Relaxed structures: Li2PtGa

In Li2PtGa, every Pt atom was replaced by Pd, Ir or Au. Each began in the structure of Li2PtGa, and the atoms and the lattice relaxed within its symmetry.

Li2PtGa (F-43m), relaxed in PBEsol (GPAW):
{"group": "F-43m", "cell": {"a": 6.016}, "sites": [["Ga", "4c", 0.25, 0.25, 0.25], ["Li", "4b", 0, 0, 0.5], ["Li", "4d", 0.25, 0.25, 0.75], ["Pt", "4a", 0, 0, 0]]}

Li2PtGa (F-43m), relaxed in PBE (VASP):
{"group": "F-43m", "cell": {"a": 6.065}, "sites": [["Ga", "4c", 0.25, 0.25, 0.25], ["Li", "4b", 0, 0, 0.5], ["Li", "4d", 0.25, 0.25, 0.75], ["Pt", "4a", 0, 0, 0]]}

Li2PtGa (F-43m), relaxed in MS2 (GPAW):
{"group": "F-43m", "cell": {"a": 6.002}, "sites": [["Ga", "4c", 0.25, 0.25, 0.25], ["Li", "4b", 0, 0, 0.5], ["Li", "4d", 0.25, 0.25, 0.75], ["Pt", "4a", 0, 0, 0]]}

Li2PdGa (F-43m), relaxed in PBEsol (GPAW):
{"group": "F-43m", "cell": {"a": 6.035}, "sites": [["Ga", "4c", 0.25, 0.25, 0.25], ["Li", "4b", 0, 0, 0.5], ["Li", "4d", 0.25, 0.25, 0.75], ["Pd", "4a", 0, 0, 0]]}

Li2PdGa (F-43m), relaxed in MS2 (GPAW):
{"group": "F-43m", "cell": {"a": 6.031}, "sites": [["Ga", "4c", 0.25, 0.25, 0.25], ["Li", "4b", 0, 0, 0.5], ["Li", "4d", 0.25, 0.25, 0.75], ["Pd", "4a", 0, 0, 0]]}

Li2IrGa (F-43m), relaxed in PBEsol (GPAW):
{"group": "F-43m", "cell": {"a": 5.946}, "sites": [["Ga", "4c", 0.25, 0.25, 0.25], ["Ir", "4a", 0, 0, 0], ["Li", "4b", 0, 0, 0.5], ["Li", "4d", 0.25, 0.25, 0.75]]}

Li2IrGa (F-43m), relaxed in PBE (VASP):
{"group": "F-43m", "cell": {"a": 5.989}, "sites": [["Ga", "4c", 0.25, 0.25, 0.25], ["Ir", "4a", 0, 0, 0], ["Li", "4b", 0, 0, 0.5], ["Li", "4d", 0.25, 0.25, 0.75]]}

Li2IrGa (F-43m), relaxed in MS2 (GPAW):
{"group": "F-43m", "cell": {"a": 5.934}, "sites": [["Ga", "4c", 0.25, 0.25, 0.25], ["Ir", "4a", 0, 0, 0], ["Li", "4b", 0, 0, 0.5], ["Li", "4d", 0.25, 0.25, 0.75]]}

Li2AuGa (F-43m), relaxed in PBEsol (GPAW):
{"group": "F-43m", "cell": {"a": 6.172}, "sites": [["Au", "4a", 0, 0, 0], ["Ga", "4c", 0.25, 0.25, 0.25], ["Li", "4b", 0, 0, 0.5], ["Li", "4d", 0.25, 0.25, 0.75]]}

Li2AuGa (F-43m), relaxed in PBE (VASP):
{"group": "F-43m", "cell": {"a": 6.233}, "sites": [["Au", "4a", 0, 0, 0], ["Ga", "4c", 0.25, 0.25, 0.25], ["Li", "4b", 0, 0, 0.5], ["Li", "4d", 0.25, 0.25, 0.75]]}

Li2AuGa (F-43m), relaxed in MS2 (GPAW):
{"group": "F-43m", "cell": {"a": 6.154}, "sites": [["Au", "4a", 0, 0, 0], ["Ga", "4c", 0.25, 0.25, 0.25], ["Li", "4b", 0, 0, 0.5], ["Li", "4d", 0.25, 0.25, 0.75]]}
